Trigonal Hf3Al2B4 from first principles

This crystal was built from HfB2 (P6/mmm) by replacing 33.3% of the B by Al in an ordered pattern.

Method
We optimised the atoms and lattice with plane-wave r2SCAN in our DFT code, keeping the symmetry. We then ran RPA@r2SCAN (VASP) on the result. For comparison we relaxed it with PBEsol (our DFT code).

Computing times, on virtual CPUs of a shared AMD EPYC server
Method | k-points | One run
r2SCAN (our DFT code) | 7×7×7 | 93 s on 1 CPU
PBEsol (our DFT code) | 7×7×7 | 34 s on 1 CPU
OFR2 (VASP) | 7×7×7 | not given
HSE06 (our DFT code) | 7×7×7 | 77 s on 6 CPUs
RPA@r2SCAN (VASP) | n/a | not given
One run is the wall time to compute the 9-atom cell from scratch, at fixed geometry with those k-points, plus any analysis of its bands, orbitals and charges, which differs between methods. The RPA's time for a cell covers about twenty starts of its program, on the primitive cell and several k-meshes, which count as one run.

The RPA's numerical error is about 5 meV per atom in a crystal with a clear gap and 15 in one without, or at times three times that, so it doesn't resolve smaller differences. The density of states is a broadened average over interpolated bands, and can be 20% or more from the value at the Fermi level itself.

Structure
The crystal is trigonal (R32). Its primitive cell in POSCAR format:
Hf3Al2B4
1.0
3.4582 0 3.5916
-1.7291 2.9949 3.5916
-1.7291 -2.9949 3.5916
Al B Hf
2 4 3
Direct
0.1766 0.5099 0.8433
0.4901 0.8234 0.1567
0.8333 0.1667 0.5
0.5355 0.1667 0.7978
0.8333 0.4645 0.2022
0.1312 0.8688 0.5
0.9801 0.0199 0
0.3333 0.3135 0.3532
0.6865 0.6667 0.6468

Properties
Property | Method and value
Formation energy (eV/atom) | r2SCAN gives −0.564, PBEsol gives −0.545, RPA@r2SCAN gives −0.501
Volume per atom (Å³) | r2SCAN gives 12.40, PBEsol gives 12.22
Bulk modulus (GPa) | PBEsol gives 183
Density of states within 0.4 eV of E_F (states/eV per atom) | r2SCAN gives 0.13, PBEsol gives 0.13
Shear modulus (GPa) | PBEsol gives 131
Debye temperature from elasticity (K) | PBEsol gives 529

It has no band gap in r2SCAN, and the states at the Fermi level are mainly Hf d. It has none in HSE06 either.

Stability
At 0 K, r2SCAN finds no imaginary vibration at the zone centre.